Relaxed structures: Mn3InC

In Mn3InC, a fraction x of the In atoms was replaced by Ga. Every composition used one cell of 10 atoms with 2 of these sites, and the atoms and the lattice relaxed.

Mn3InC (Pm-3m), spin-polarized, relaxed in r2SCAN:
{"group": "Pm-3m", "cell": {"a": 4.072}, "sites": [["C", "1b", 0.5, 0.5, 0.5], ["In", "1a", 0, 0, 0], ["Mn", "3c", 0, 0.5, 0.5]]}

Mn3InC (Pm-3m), spin-polarized, relaxed in HISS:
{"group": "Pm-3m", "cell": {"a": 4.252}, "sites": [["C", "1b", 0.5, 0.5, 0.5], ["In", "1a", 0, 0, 0], ["Mn", "3c", 0, 0.5, 0.5]]}

Mn3InC (Pm-3m), spin-polarized, relaxed in HSE06:
{"group": "Pm-3m", "cell": {"a": 4.227}, "sites": [["C", "1b", 0.5, 0.5, 0.5], ["In", "1a", 0, 0, 0], ["Mn", "3c", 0, 0.5, 0.5]]}

Mn6InGaC2 (Fm-3m), spin-polarized, relaxed in r2SCAN:
{"group": "Fm-3m", "cell": {"a": 8.05}, "sites": [["C", "8c", 0.25, 0.25, 0.25], ["Ga", "4a", 0, 0, 0], ["In", "4b", 0, 0, 0.5], ["Mn", "24d", 0, 0.25, 0.25]]}

Mn6InGaC2 (Fm-3m), spin-polarized, relaxed in HISS:
{"group": "Fm-3m", "cell": {"a": 8.424}, "sites": [["C", "8c", 0.25, 0.25, 0.25], ["Ga", "4a", 0, 0, 0], ["In", "4b", 0, 0, 0.5], ["Mn", "24d", 0, 0.25, 0.25]]}

Mn6InGaC2 (Fm-3m), spin-polarized, relaxed in HSE06:
{"group": "Fm-3m", "cell": {"a": 8.386}, "sites": [["C", "8c", 0.25, 0.25, 0.25], ["Ga", "4a", 0, 0, 0], ["In", "4b", 0, 0, 0.5], ["Mn", "24d", 0, 0.25, 0.25]]}

Mn3GaC (Pm-3m), spin-polarized, relaxed in r2SCAN:
{"group": "Pm-3m", "cell": {"a": 3.973}, "sites": [["C", "1b", 0.5, 0.5, 0.5], ["Ga", "1a", 0, 0, 0], ["Mn", "3c", 0, 0.5, 0.5]]}

Mn3GaC (Pm-3m), spin-polarized, relaxed in HISS:
{"group": "Pm-3m", "cell": {"a": 4.175}, "sites": [["C", "1b", 0.5, 0.5, 0.5], ["Ga", "1a", 0, 0, 0], ["Mn", "3c", 0, 0.5, 0.5]]}

Mn3GaC (Pm-3m), spin-polarized, relaxed in HSE06:
{"group": "Pm-3m", "cell": {"a": 4.153}, "sites": [["C", "1b", 0.5, 0.5, 0.5], ["Ga", "1a", 0, 0, 0], ["Mn", "3c", 0, 0.5, 0.5]]}
